Relaxed structures: NiAgS4

One point defect at a time was put into NiAgS4: S vacancy (site 2 of 2); Ni-on-Ag antisite. The perfect cell has 24 atoms. Its lattice was held, and the atoms relaxed.

NiAgS4 (P2/c), relaxed in r2SCAN:
{"group": "P2/c", "cell": {"a": 7.716, "b": 3.98, "c": 8.436, "beta": 119.45}, "sites": [["Ag", "2e", 0, 0.0448, 0.25], ["Ni", "2b", 0.5, 0.5, 0], ["S", "4g", 0.2404, 0.4212, 0.7309], ["S", "4g", 0.3065, 0.1711, 0.5518]]}

NiAgS4 (P2/c), relaxed in PBEsol:
{"group": "P2/c", "cell": {"a": 7.671, "b": 3.791, "c": 8.338, "beta": 120.36}, "sites": [["Ag", "2e", 0, 0.0327, 0.25], ["Ni", "2b", 0.5, 0.5, 0], ["S", "4g", 0.2386, 0.4305, 0.7252], ["S", "4g", 0.3117, 0.1433, 0.5516]]}

NiAgS4 (P2/c), relaxed in r2SCAN+rVV10:
{"group": "P2/c", "cell": {"a": 7.708, "b": 3.889, "c": 8.401, "beta": 119.89}, "sites": [["Ag", "2e", 0, 0.0364, 0.25], ["Ni", "2b", 0.5, 0.5, 0], ["S", "4g", 0.24, 0.4264, 0.7269], ["S", "4g", 0.3086, 0.1582, 0.5517]]}

A neutral S vacancy (site 2 of 2) in NiAgS4 (P2/c), 24-atom cell, relaxed in r2SCAN:
23
Lattice="0 -7.9597 0 7.7161 0 -0.0283 3.596 3.9799 7.3328" pbc="T T T"
Ni 4.098 -1.95 0.085
S 2.284 -3.132 0.269
Ni 3.273 -5.297 0.455
Ag 7.994 -0.03 0.962
S 1.305 -5.877 1.478
S 4.511 -6.508 1.74
Ag 6.726 -4.355 1.655
S 0.93 -2.395 1.674
S 4.765 -2.271 2.138
S 3.365 0.585 3.186
S 3.431 -3.276 3.351
Ni 1.914 -5.833 3.611
Ni 9.166 -2.305 3.82
S 7.967 -4.518 3.965
S 7.3 -1.16 4.115
Ag 4.798 -3.921 5.362
S 6.843 2.562 5.458
Ag 4.272 0.01 5.581
S 2.85 2.214 5.581
S 6.145 -1.753 5.668
S 9.972 -1.778 5.788
S 8.819 -0.509 6.973
S 9.513 3.169 7.064

A neutral S vacancy (site 2 of 2) in NiAgS4 (P2/c), 24-atom cell, relaxed in PBEsol:
23
Lattice="0 -7.5811 0 7.6711 0 -0.0763 3.5287 3.7905 7.1598" pbc="T T T"
Ni 4.032 -1.849 0.049
S 2.24 -3.015 0.245
Ni 3.299 -5.094 0.398
Ag 7.81 0.012 0.845
S 1.352 -5.625 1.42
S 0.878 -2.254 1.645
S 4.558 -6.201 1.731
Ag 6.623 -4.153 1.652
S 4.725 -2.127 2.076
S 3.346 0.474 3.134
S 3.378 -3.185 3.253
Ni 1.901 -5.572 3.527
Ni 9.127 -2.172 3.674
S 7.88 -4.307 3.805
S 7.289 -1.017 3.96
Ag 4.723 -3.77 5.244
S 6.706 2.323 5.252
Ag 4.288 0.024 5.426
S 6.121 -1.69 5.486
S 2.755 2.117 5.496
S 9.953 -1.679 5.61
S 8.747 -0.436 6.802
S 9.291 3.168 6.839

A neutral S vacancy (site 2 of 2) in NiAgS4 (P2/c), 24-atom cell, relaxed in r2SCAN+rVV10:
23
Lattice="0 -7.7787 0 7.7082 0 -0.0509 3.5705 3.8893 7.2602" pbc="T T T"
Ni 4.058 -1.888 0.067
S 2.261 -3.068 0.265
Ni 3.307 -5.203 0.434
Ag 7.89 0.002 0.907
S 1.337 -5.76 1.44
Ag 6.673 -4.283 1.686
S 0.91 -2.321 1.657
S 4.542 -6.376 1.753
S 4.757 -2.2 2.108
S 3.36 0.518 3.17
S 3.42 -3.215 3.309
Ni 1.894 -5.734 3.574
Ni 9.181 -2.204 3.744
S 7.928 -4.431 3.9
S 7.32 -1.057 4.041
Ag 4.771 -3.85 5.317
S 6.777 2.419 5.352
Ag 4.304 0.016 5.518
S 2.792 2.162 5.549
S 6.179 -1.727 5.578
S 9.986 -1.723 5.714
S 8.818 -0.476 6.904
S 9.412 3.169 6.953

A neutral Ni-on-Ag antisite in NiAgS4 (P2/c), 24-atom cell, relaxed in r2SCAN:
{"group": "C2", "cell": {"a": 16.334, "b": 7.96, "c": 7.716, "beta": 115.91}, "sites": [["Ag", "2b", 0, 0.9343, 0.5], ["Ag", "4c", 0.2394, 0.8623, 0.9865], ["Ni", "2b", 0, 0.4444, 0.5], ["Ni", "4c", 0.1226, 0.5889, 0.2489], ["Ni", "4c", 0.1232, 0.1372, 0.2484], ["S", "4c", 0.0021, 0.6533, 0.7288], ["S", "4c", 0.0076, 0.203, 0.7437], ["S", "4c", 0.0993, 0.7392, 0.9909], ["S", "4c", 0.1027, 0.302, 0.0047], ["S", "4c", 0.1475, 0.449, 0.516], ["S", "4c", 0.1496, 0.9587, 0.4807], ["S", "4c", 0.2385, 0.0786, 0.7279], ["S", "4c", 0.2422, 0.5883, 0.7501]]}

A neutral Ni-on-Ag antisite in NiAgS4 (P2/c), 24-atom cell, relaxed in PBEsol:
{"group": "C2", "cell": {"a": 15.964, "b": 7.581, "c": 7.671, "beta": 115.67}, "sites": [["Ag", "2a", 0, 0.1703, 0], ["Ag", "4c", 0.243, 0.113, 0.4911], ["Ni", "2a", 0, 0.6727, 0], ["Ni", "4c", 0.1227, 0.8461, 0.749], ["Ni", "4c", 0.1233, 0.3857, 0.7501], ["S", "4c", 0.0062, 0.9003, 0.2326], ["S", "4c", 0.0099, 0.4459, 0.2411], ["S", "4c", 0.0989, 0.0122, 0.4979], ["S", "4c", 0.1019, 0.5618, 0.5092], ["S", "4c", 0.1463, 0.6892, 0.0076], ["S", "4c", 0.151, 0.1976, 0.9814], ["S", "4c", 0.2372, 0.335, 0.2287], ["S", "4c", 0.2403, 0.8418, 0.2465]]}

A neutral Ni-on-Ag antisite in NiAgS4 (P2/c), 24-atom cell, relaxed in r2SCAN+rVV10:
{"group": "C2", "cell": {"a": 16.181, "b": 7.779, "c": 7.708, "beta": 115.81}, "sites": [["Ag", "2b", 0, 0.9257, 0.5], ["Ag", "4c", 0.2416, 0.8654, 0.9892], ["Ni", "2b", 0, 0.4347, 0.5], ["Ni", "4c", 0.1224, 0.5943, 0.2496], ["Ni", "4c", 0.1233, 0.1334, 0.2482], ["S", "4c", 0.0049, 0.6537, 0.7325], ["S", "4c", 0.0092, 0.1969, 0.744], ["S", "4c", 0.0992, 0.7523, 0.9947], ["S", "4c", 0.102, 0.3042, 0.0055], ["S", "4c", 0.1466, 0.4449, 0.5119], ["S", "4c", 0.1511, 0.952, 0.4817], ["S", "4c", 0.2379, 0.0821, 0.7264], ["S", "4c", 0.2399, 0.5906, 0.7462]]}
